Relaxed structures: La5RuSe4

Films of La5RuSe4 were cut with (100) or (110) faces. Each has the bulk's composition, and bare surfaces. Indices refer to the conventional cell of the ordered crystal (I4/m). The in-plane lattice was held at the bulk's, and all atoms relaxed.

The (100) surface of La5RuSe4 (I4/m), 9.5 Å film, relaxed in r2SCAN (VASP):
20
Lattice="9.5944 0 0 0 6.248 0 0 0 21.9191" pbc="T T F"
Se 0.704 0 6.602
La 0.89 3.124 6.851
La 7.257 0 7.697
Se 7.739 3.124 7.676
Ru 5.051 0 8.507
La 4.885 3.124 8.68
La 2.021 0 9.398
Se 1.932 3.124 9.549
Se 8.682 0 10.397
La 8.696 3.124 10.775
La 5.695 0 11.144
Se 5.71 3.124 11.523
Se 2.865 0 12.37
La 2.776 3.124 12.521
La 9.506 0 13.239
Ru 9.34 3.124 13.413
Se 6.653 0 14.243
La 7.134 3.124 14.222
La 3.907 0 15.068
Se 4.093 3.124 15.317

The (100) surface of La5RuSe4 (I4/m), 9.5 Å film, relaxed in PBEsol (VASP):
20
Lattice="9.4799 0 0 0 6.0604 0 0 0 21.9191" pbc="T T F"
Se 0.702 0 6.648
La 0.897 3.03 6.901
La 7.211 0 7.739
Se 7.645 3.03 7.714
Ru 4.973 0 8.484
La 4.821 3.03 8.694
La 1.963 0 9.454
Se 1.916 3.03 9.571
Se 8.567 0 10.405
La 8.583 3.03 10.729
La 5.637 0 11.19
Se 5.653 3.03 11.514
Se 2.824 0 12.348
La 2.777 3.03 12.465
La 9.399 0 13.225
Ru 9.247 3.03 13.435
Se 6.575 0 14.205
La 7.009 3.03 14.18
La 3.843 0 15.019
Se 4.038 3.03 15.271

The (110) surface of La5RuSe4 (I4/m), 13.4 Å film, relaxed in r2SCAN (VASP):
20
Lattice="6.248 0 0 -3.124 6.7842 0 0 0 25.0341" pbc="T T F"
Se 0 5.169 6.434
La 3.124 5.537 6.857
Se 3.124 2.722 7.743
La 0 2.55 7.985
Ru 0 0.043 8.859
La 0 6.771 8.995
Se 0 4.086 10.515
La 3.124 4.208 10.478
La 0 1.299 11.762
Se 3.124 1.392 11.777
Se 3.124 5.392 13.257
La 0 5.485 13.272
Se 0 2.698 14.519
La 3.124 2.577 14.556
La 0 0.014 16.039
Ru 0 6.741 16.175
La 0 4.234 17.049
Se 3.124 4.062 17.291
La 3.124 1.248 18.177
Se 0 1.615 18.6

The (110) surface of La5RuSe4 (I4/m), 13.4 Å film, relaxed in PBEsol (VASP):
20
Lattice="6.0604 0 0 -3.0302 6.7033 0 0 0 25.0341" pbc="T T F"
Se 0 5.16 6.472
La 3.03 5.478 6.9
Se 3.03 2.681 7.749
La 0 2.592 8.015
Ru 0 0.014 8.935
La 0 6.697 9.057
Se 0 4.043 10.527
La 3.03 4.111 10.496
La 0 1.302 11.809
Se 3.03 1.376 11.787
Se 3.03 5.327 13.247
La 0 5.401 13.225
La 3.03 2.592 14.538
Se 0 2.661 14.507
La 0 0.006 15.977
Ru 0 6.689 16.099
La 0 4.111 17.019
Se 3.03 4.022 17.285
La 3.03 1.225 18.134
Se 0 1.543 18.562
